Triclinic AgPbAsO4 from first principles

AgPbAsO4 was built from CuPbAsO4 (P-1) by replacing Cu by Ag.

Our DFT code relaxed the cell in r2SCAN, with our DFT code's soft PAW datasets, plane waves to 500 eV, Gaussian smearing of 0.02 eV. That geometry also served for the hybrid HSE06 (our DFT code) and the hybrid DD-RSH-CAM (VASP). A copy was also relaxed with PBEsol (our DFT code).

Computing times, on virtual CPUs of a shared AMD EPYC server
Method | k-points | One run
r2SCAN (our DFT code) | 6×5×4 | 2.6 min on 1 CPU
PBEsol (our DFT code) | 6×5×4 | 1.8 min on 1 CPU
DD-RSH-CAM (VASP) | 3×3×2 | not given
HSE06 (our DFT code) | 3×3×2 | 77 s on 1 CPU
One run is the wall time to compute the 14-atom cell from scratch, at fixed geometry with those k-points, plus any analysis of its bands, orbitals and charges, which differs between methods. One run of DD-RSH-CAM (VASP) leaves out the run for its permittivity. Semilocal runs correct the energies, forces and stresses of HSE06 (our DFT code) for a coarse k-mesh, and a single run's time leaves them out.

The DD-RSH-CAM k-mesh misses a band edge, which was reached by a step of 0.24 eV along the r2SCAN bands. Spin-orbit coupling is left out of the properties listed below, though the crystal holds Pb. DD-RSH-CAM is a range-separated dielectric-dependent hybrid on PBE, with full exact exchange at short range and a share 1/ε∞ at long range. Its range is here the published mean, and isn't fitted. By the cell's electronic permittivity in r2SCAN, 1/ε∞ is 22.5%. The HSE06 k-mesh is coarse, which can put its gap about 0.05 eV off.

Triclinic, P-1 (No. 2), with a = 4.849 Å, b = 5.842 Å, c = 7.993 Å, α = 92.1°, β = 106.7°, γ = 95.4°
O 2i (0.218, 0.386, 0.438), 2i (0.007, 0.021, 0.191), 2i (0.716, 0.102, 0.434), 2i (0.711, 0.408, 0.174)
Ag 2i (0.330, 0.198, 0.004)
As 2i (0.912, 0.231, 0.311)
Pb 2i (0.408, 0.736, 0.327)

As has 4 O at 1.69 to 1.70 Å; Pb has 6 O at 2.36 to 2.95 Å.

Property | Method and value
Band gap (eV) | r2SCAN gives 2.42, HSE06 gives 3.41, PBEsol gives 1.96, DD-RSH-CAM gives 4.58
Formation energy (eV/atom) | r2SCAN gives −1.197, PBEsol gives −1.078
Volume per atom (Å³) | r2SCAN gives 15.39, PBEsol gives 15.27
Mean static permittivity | r2SCAN gives 15.3, PBEsol gives 15.6
Bulk modulus (GPa) | PBEsol gives 41
Harmonic-mean hole mass (m_e) | r2SCAN gives 2.37, HSE06 gives 2.18, PBEsol gives 2.11
Long-wavelength refractive index | r2SCAN gives 2.11, PBEsol gives 2.24

In r2SCAN the gap is indirect; the valence edge is mainly O p and Ag d.

At 0 K, r2SCAN finds no imaginary vibration at the zone centre.